Relaxed structures: Ti2Ru5Al3

Films of Ti2Ru5Al3 with (110) faces were cut to different thicknesses. Each has the bulk's composition, and bare surfaces. Indices refer to the conventional cell of the ordered crystal (P2/m). On the cubic axes of the simpler crystal in which Al and Ti aren't told apart, (110) is of the type {521}. The in-plane lattice was held at the bulk's, and all atoms relaxed.

Ti2Ru5Al3 (P2/m), relaxed in PBEsol:
{"group": "P2/m", "cell": {"a": 6.682, "b": 3.035, "c": 6.689, "beta": 90.06}, "sites": [["Al", "1d", 0.5, 0, 0], ["Al", "2m", 0.2979, 0, 0.4017], ["Ru", "1f", 0, 0.5, 0.5], ["Ru", "2n", 0.2, 0.5, 0.1003], ["Ru", "2n", 0.4055, 0.5, 0.6984], ["Ti", "2m", 0.105, 0, 0.7974]]}

The (110) surface of Ti2Ru5Al3 (P2/m), 5.5 Å film, relaxed in r2SCAN:
20
Lattice="6.7198 0 0 -0.0065 7.3671 0 0 0 18.0037" pbc="T T F"
Ti 5.393 0.463 6.6
Ru 1.967 4.379 6.754
Al 2.609 1.87 7.149
Ru 6.053 5.502 7.175
Ru 3.413 6.792 7.449
Al 0.056 3.043 7.744
Ru 0.657 0.599 8.084
Al 3.996 4.315 8.277
Ru 4.695 1.855 8.593
Ti 1.392 5.53 8.73
Ti 5.315 6.684 9.274
Ru 2.018 2.992 9.411
Al 2.717 0.532 9.727
Ru 6.057 4.249 9.92
Al 6.657 1.805 10.26
Ru 3.294 5.423 10.554
Ru 0.654 6.713 10.828
Al 4.105 2.977 10.855
Ru 4.746 0.469 11.249
Ti 1.32 4.385 11.404

The (110) surface of Ti2Ru5Al3 (P2/m), 5.5 Å film, relaxed in PBEsol:
20
Lattice="6.6895 0 0 -0.0065 7.3384 0 0 0 18.0037" pbc="T T F"
Ti 5.371 0.479 6.609
Ru 1.93 4.426 6.763
Al 2.601 1.889 7.128
Ru 6.042 5.513 7.176
Ru 3.378 6.771 7.434
Al 0.038 3.043 7.725
Ru 0.661 0.606 8.092
Al 3.986 4.297 8.247
Ru 4.673 1.832 8.609
Ti 1.397 5.522 8.757
Ti 5.279 6.645 9.247
Ru 2.01 2.997 9.395
Al 2.697 0.532 9.756
Ru 6.022 4.222 9.912
Al 6.645 1.786 10.279
Ru 3.298 5.396 10.57
Ru 0.635 6.654 10.828
Al 4.082 2.939 10.875
Ru 4.753 0.403 11.241
Ti 1.312 4.35 11.395

The (110) surface of Ti2Ru5Al3 (P2/m), 8.3 Å film, relaxed in r2SCAN:
30
Lattice="6.7198 0 0 -0.0065 7.3671 0 0 0 20.7667" pbc="T T F"
Ti 5.365 0.469 6.686
Ru 1.951 4.34 6.697
Al 2.628 1.837 7.166
Ru 6.075 5.449 7.176
Ru 3.362 6.722 7.566
Al 0.075 2.978 7.72
Ru 0.666 0.537 8.133
Al 4.011 4.26 8.195
Ru 4.718 1.824 8.635
Ti 1.347 5.451 8.698
Ru 2.036 2.995 9.33
Ti 5.333 6.68 9.295
Al 2.704 0.561 9.809
Ru 6.032 4.224 9.845
Al 6.717 1.794 10.383
Ru 3.353 5.477 10.383
Ru 0.675 6.731 10.922
Al 4.009 3.026 10.958
Ru 4.677 0.593 11.437
Ti 1.374 4.275 11.472
Ru 1.996 1.764 12.132
Ti 5.36 5.504 12.069
Ru 6.047 3.051 12.634
Al 2.695 6.695 12.572
Al 6.639 0.61 13.047
Ru 3.345 4.233 13.2
Al 4.085 1.751 13.6
Ru 0.632 5.506 13.591
Ti 1.348 3.119 14.081
Ru 4.755 6.615 14.07

The (110) surface of Ti2Ru5Al3 (P2/m), 8.3 Å film, relaxed in PBEsol:
30
Lattice="6.6895 0 0 -0.0065 7.3384 0 0 0 20.7667" pbc="T T F"
Ti 5.34 0.473 6.689
Ru 1.923 4.383 6.72
Al 2.614 1.845 7.147
Ru 6.067 5.474 7.197
Ru 3.348 6.706 7.564
Al 0.054 2.985 7.692
Ru 0.661 0.551 8.148
Al 4.005 4.249 8.17
Ru 4.693 1.816 8.651
Ti 1.349 5.452 8.733
Ru 2.025 2.996 9.318
Ti 5.307 6.668 9.303
Al 2.693 0.566 9.811
Ru 6.002 4.209 9.835
Al 6.686 1.787 10.383
Ru 3.338 5.456 10.383
Ru 0.675 6.703 10.932
Al 3.99 3.008 10.955
Ru 4.658 0.578 11.449
Ti 1.369 4.244 11.463
Ti 5.327 5.461 12.034
Ru 1.99 1.758 12.116
Ru 6.022 3.023 12.619
Al 2.672 6.663 12.597
Al 6.629 0.589 13.074
Ru 3.329 4.206 13.203
Al 4.069 1.729 13.619
Ru 0.61 5.438 13.57
Ru 4.754 6.529 14.047
Ti 1.343 3.101 14.077

The (110) surface of Ti2Ru5Al3 (P2/m), 11.1 Å film, relaxed in r2SCAN:
40
Lattice="6.7198 0 0 -0.0065 7.3671 0 0 0 23.5296" pbc="T T F"
Ti 5.369 0.431 6.677
Ru 1.94 4.377 6.699
Al 2.623 1.831 7.152
Ru 6.073 5.443 7.175
Ru 3.352 6.703 7.565
Al 0.07 2.975 7.713
Ru 0.661 0.524 8.107
Al 4.01 4.255 8.202
Ru 4.714 1.807 8.611
Ti 1.33 5.447 8.729
Ru 2.037 2.985 9.3
Ti 5.32 6.691 9.322
Al 2.706 0.556 9.821
Ru 6.026 4.219 9.847
Al 0.005 1.766 10.356
Ru 3.354 5.467 10.395
Al 4.014 3.006 10.937
Ru 0.668 6.701 10.951
Ru 4.699 0.586 11.483
Ti 1.353 4.204 11.469
Ru 2.014 1.743 12.047
Ti 5.354 5.492 12.06
Ru 6.039 2.994 12.578
Al 2.693 6.689 12.593
Ru 3.353 4.228 13.135
Al 6.708 0.562 13.174
Al 4.007 1.772 13.708
Ru 0.681 5.476 13.683
Ti 1.387 3.004 14.208
Ru 4.67 6.71 14.229
Ti 5.377 4.248 14.8
Ru 1.999 0.521 14.919
Al 2.697 5.44 15.327
Ru 6.052 1.804 15.422
Al 6.637 6.72 15.816
Ru 3.355 2.993 15.965
Al 4.09 0.497 16.377
Ru 0.634 4.252 16.355
Ru 4.767 5.318 16.83
Ti 1.344 1.897 16.853

The (110) surface of Ti2Ru5Al3 (P2/m), 11.1 Å film, relaxed in PBEsol:
40
Lattice="6.6895 0 0 -0.0065 7.3384 0 0 0 23.5296" pbc="T T F"
Ti 5.343 0.436 6.689
Ru 1.917 4.412 6.734
Al 2.611 1.839 7.14
Ru 6.065 5.46 7.204
Ru 3.336 6.682 7.574
Al 0.05 2.981 7.696
Ru 0.658 0.534 8.124
Al 4.007 4.242 8.188
Ru 4.69 1.799 8.63
Ti 1.33 5.444 8.77
Ru 2.026 2.986 9.296
Ti 5.298 6.674 9.336
Al 2.693 0.558 9.823
Ru 5.998 4.208 9.853
Al 0.005 1.764 10.355
Ru 3.342 5.448 10.402
Al 3.992 2.996 10.934
Ru 0.665 6.677 10.964
Ru 4.679 0.583 11.49
Ti 1.346 4.187 11.469
Ru 2.004 1.736 12.04
Ti 5.33 5.471 12.061
Ru 6.011 2.98 12.566
Al 2.685 6.662 12.595
Ru 3.335 4.21 13.128
Al 6.678 0.555 13.175
Al 3.99 1.761 13.707
Ru 0.678 5.449 13.677
Ti 1.378 2.983 14.194
Ru 4.651 6.672 14.233
Ti 5.346 4.213 14.759
Ru 1.993 0.52 14.9
Al 2.669 5.416 15.342
Ru 6.025 1.785 15.406
Al 6.627 6.676 15.834
Ru 3.341 2.976 15.955
Ru 0.612 4.197 16.326
Al 4.072 0.48 16.39
Ti 1.34 1.883 16.841
Ru 4.76 5.246 16.796
